Ga2Al2N3Sb (Amm2)

Ga2Al2N3Sb was derived from Ga2Al2As3Sb (Amm2; itself made from GaAs by substitution) by replacing As by N.

How was it computed?
Our DFT code relaxed the cell in r2SCAN, with our DFT code's soft PAW datasets, plane waves to 500 eV, Gaussian smearing of 0.1 eV. A copy was also relaxed with PBEsol (our DFT code).

Computing times, on virtual CPUs of a shared AMD EPYC server
Method | k-points | One run
r2SCAN (our DFT code) | 9×6×6 | 77 s on 1 CPU
PBEsol (our DFT code) | 9×6×6 | 42 s on 1 CPU
MVS (VASP) | 9×6×6 | not given
r2SCAN+rVV10 (VASP) | 9×6×6 | not given
HSE06 (VASP) | 5×3×3 | not given
One run is the wall time to compute the 8-atom cell from scratch, at fixed geometry with those k-points, plus any analysis of its bands, orbitals and charges, which differs between methods.

A machine-learned potential finds that this structure, once disturbed, distorts and gains at least 37 meV per atom. The density of states is a broadened average over interpolated bands, and can be 20% or more from the value at the Fermi level itself.

Where are the atoms?
data_Ga2Al2N3Sb
_symmetry_space_group_name_H-M 'Amm2'
_symmetry_Int_Tables_number 38
_cell_length_a 3.208
_cell_length_b 7.736
_cell_length_c 10.253
_cell_angle_alpha 90
_cell_angle_beta 90
_cell_angle_gamma 90
loop_
_atom_site_label
_atom_site_fract_x
_atom_site_fract_y
_atom_site_fract_z
Al1 0 0.1959 0.2626
Ga1 0.5 0 0.0201
Ga2 0.5 0 0.4545
N1 0 0 0.1385
N2 0.5 0.2056 0.3546
Sb1 0 0 0.6524

What is known of its stability?
At 0 K, PBEsol finds it unstable against strain.

What does the calculation predict?
Property | r2SCAN | PBEsol
Formation energy (eV/atom) | −0.372 | −0.313
Volume per atom (Å³) | 15.90 | 15.48
Density of states at E_F (states/eV per atom) | 0.23 | 0.22
Highest phonon at Γ (cm⁻¹) | n/a | 713

It has no band gap in r2SCAN, and the states at the Fermi level are mainly N p and Ga s. With 12×8×8 k-points in place of 9×6×6, r2SCAN gives a density of states at E_F of 0.31 states/eV per atom. The machine-learned potential PET-MAD-S 1.6 has no result, as it relaxes the crystal to another structure.